KLiTeBr4Cl2 (C2)

KLiTeBr4Cl2 was modelled from CsLiTeCl6 (P312) by replacing 66.7% of the Cl by Br in an ordered pattern, then replacing Cs by K.

We optimised the atoms and lattice with plane-wave PBEsol in GPAW, keeping the symmetry. For comparison we relaxed it with the hybrid HSE06 (VASP) and the machine-learned potential MACE-MPA-0+D3(BJ).

Computing times, on virtual CPUs of a shared Intel Xeon server
Method | k-points | One run
PBEsol (GPAW) | 4×4×3 | 2 min on 2 CPUs
MGGAC (VASP) | 4×4×3 | not given
DD-r2SCANH (VASP) | 3×3×2 | not given
HSE06 (VASP) | 3×3×2 | not given
MACE-MPA-0+D3(BJ) | n/a | under 1 s on 1 CPU
One run is the wall time to compute the 9-atom cell from scratch, at fixed geometry with those k-points, plus any analysis of its bands, orbitals and charges, which differs between methods. One run of DD-r2SCANH (VASP) leaves out the run for its permittivity. Semilocal runs correct the energies, forces and stresses of HSE06 (VASP) for a coarse k-mesh, and a single run's time leaves them out.

Spin-orbit coupling is left out of the properties listed below, though the crystal holds Te. The formation energy's elemental references include the Br2 molecule. The HSE06 k-mesh is coarse, which can put its gap about 0.05 eV off.

The crystal is monoclinic (C2). Its primitive cell in fractional coordinates:
a, b, c = 6.836, 6.836, 7.065 Å; α, β, γ = 89.27°, 89.27°, 120.48°
Li 0.3253 0.6747 0.5
Cl 0.3602 0.9977 0.6938
Cl 0.0023 0.6398 0.3062
Br 0.9899 0.3586 0.7289
Br 0.6183 0.6267 0.7259
Br 0.6414 0.0101 0.2711
Br 0.3733 0.3817 0.2741
Te 0.6652 0.3348 0.5
K 0.0241 0.9759 0

At 0 K, PBEsol finds no imaginary vibration at the zone centre, though MACE-MPA-0+D3(BJ) finds a vibration that is very soft or unstable.

Band gap (eV): PBEsol gives 2.58, HSE06 gives 3.37
Formation energy (eV/atom): PBEsol gives −1.161, HSE06 gives −1.115, MACE-MPA-0+D3(BJ) gives −1.300
Volume per atom (Å³): PBEsol gives 31.61, HSE06 gives 33.33, MACE-MPA-0+D3(BJ) gives 31.39
Bulk modulus (GPa): PBEsol gives 13, MACE-MPA-0+D3(BJ) gives 16

In PBEsol the gap is nearly direct; the valence edge is mainly Br p; the conduction edge is mainly Te p and Br p. Local-orbital PBEsol+D3 in the program SIESTA has no result, as it relaxes the parent to another structure.